Computed properties of Hf4ZrS5Se5 (P3m1)

The starting structure is that of HfSe2 (P-3m1), with 1/5 of the Hf replaced by Zr and 1/2 of the Se replaced by S in one ordered arrangement.

How was it computed?
Our DFT code relaxed the cell in r2SCAN+D3(BJ), with our DFT code's soft PAW datasets, plane waves to 500 eV, Gaussian smearing of 0.1 eV. That geometry also served for the hybrid HSE06+D3(BJ) (our DFT code).

Computing times, on virtual CPUs of a shared AMD EPYC server
Method | k-points | One run
r2SCAN+D3(BJ) (our DFT code) | 10×10×1 | 2.1 min on 1 CPU
r2SCAN+D3(BJ) (GPAW) | 10×10×1 | not given
r2SCAN (our DFT code) | 10×10×1 | 65 s on 1 CPU
MS-PBEl (VASP) | 10×10×1 | not given
HISS (our DFT code) | 6×6×1 | 79 s on 4 CPUs
HSE06+D3(BJ) (our DFT code) | 10×10×1 | 85 s on 8 CPUs
HSE06+D3(BJ) (VASP) | 10×10×1 | not given
One run is the wall time to compute the 15-atom cell from scratch, at fixed geometry with those k-points, plus any analysis of its bands, orbitals and charges, which differs between methods. HSE06+D3(BJ) (VASP) takes its exact exchange from every second k-point along each axis.

The formation energy's elemental references include the S8 molecule.

Where are the atoms?
data_Hf4ZrS5Se5
_symmetry_space_group_name_H-M 'P3m1'
_symmetry_Int_Tables_number 156
_cell_length_a 3.697
_cell_length_b 3.697
_cell_length_c 30.206
_cell_angle_alpha 90
_cell_angle_beta 90
_cell_angle_gamma 120
loop_
_atom_site_label
_atom_site_fract_x
_atom_site_fract_y
_atom_site_fract_z
S1 0.3333 0.6667 0.0492
S2 0.6667 0.3333 0.356
S3 0.6667 0.3333 0.548
S4 0.3333 0.6667 0.449
S5 0.6667 0.3333 0.7488
Se1 0.6667 0.3333 0.1503
Se2 0.3333 0.6667 0.2548
Se3 0.3333 0.6667 0.6484
Se4 0.6667 0.3333 0.9504
Se5 0.3333 0.6667 0.8476
Zr1 0 0 0.5944
Hf1 0 0 0.0034
Hf2 0 0 0.2025
Hf3 0 0 0.4025
Hf4 0 0 0.7946

What does the calculation predict?
Method | Band gap (eV) | Formation energy (eV/atom) | Volume per atom (Å³) | Harmonic-mean electron mass (m_e)
r2SCAN+D3(BJ) | 0.57 | −1.720 | 23.84 | 0.687
HSE06+D3(BJ) | 0.93 | n/a | n/a | 0.641

In r2SCAN+D3(BJ) the gap is indirect; the valence edge is mainly Se p; the conduction edge is mainly Zr d. PBEsol+SOC in the program VASP disagrees on the band gap, giving 0.12 eV. LDA in the program VASP disagrees on the band gap, giving 0.22 eV.